Tetragonal Mn5B2Sn from first principles

Mn5B2Sn was derived from Mn5B2Si (I4/mcm) by replacing Si by Sn.

GPAW relaxed the cell in PBEsol, with GPAW's PBE PAW data sets, plane waves to 550 eV, Gaussian smearing of 0.1 eV. That geometry also served for r2SCAN (VASP) and SCAN+rVV10 (VASP).

Computing times, on virtual CPUs of a shared Intel Xeon server
Method | k-points | One run
PBEsol (GPAW) | 8×8×8 | 9.9 min on 8 CPUs
r2SCAN (VASP) | 8×8×8 | not given
SCAN+rVV10 (VASP) | 8×8×8 | not given
PBEsol+DMFT (w2dynamics) | 6×6×6 | not given
One run is the wall time to compute the 16-atom cell from scratch, at fixed geometry with those k-points, plus any analysis of its bands, orbitals and charges, which differs between methods. DMFT's k-points and times are for primitive cells, which can have fewer atoms, and one run covers its bands and all the iterations of its loop.

The formation energy's elemental references include antiferromagnetic fcc Mn. SCAN+rVV10 is the meta-GGA SCAN with nonlocal correlation for dispersion forces. The density of states is a broadened average over interpolated bands, and can be 20% or more from the value at the Fermi level itself. The spins were started parallel, and another order may lie lower.

The crystal is tetragonal (I4/mcm). Its primitive cell in POSCAR format:
Mn5B2Sn
1.0
-2.8115 2.8115 5.6542
2.8115 -2.8115 5.6542
2.8115 2.8115 -5.6542
B Sn Mn
4 2 10
Direct
0.8794 0.3794 0.2589
0.1206 0.6206 0.7411
0.3794 0.1206 0.5
0.6206 0.8794 0.5
0.25 0.25 0
0.75 0.75 0
0 0 0
0.5 0.5 0
0.7869 0.2869 0.8408
0.2131 0.7131 0.1592
0.2869 0.446 0.5
0.7131 0.554 0.5
0.446 0.946 0.1592
0.554 0.054 0.8408
0.946 0.7869 0.5
0.054 0.2131 0.5

Formation energy (eV/atom): PBEsol gives −0.136
Spin moment per atom (μB): PBEsol gives 0.96, r2SCAN gives 1.39, SCAN+rVV10 gives 1.36
Volume per atom (Å³): PBEsol gives 11.17
Density of states within 0.4 eV of E_F (states/eV per atom): PBEsol gives 0.83, r2SCAN gives 0.54, SCAN+rVV10 gives 0.53

It has no band gap in PBEsol, and the states at the Fermi level are mainly Mn d. The machine-learned potential SevenNet-0 has no result, as it relaxes the crystal to another structure. Dynamical mean-field theory (PBEsol+DMFT in w2dynamics; U = 6 eV and J = 0.76 eV on Mn d) describes the paramagnet at 600 K. Such results depend on U and J. The paramagnet is a metal whose carriers scatter off the localised d electrons of Mn, so no mass enhancement is given. It has unscreened d moments of up to 1.6 μB.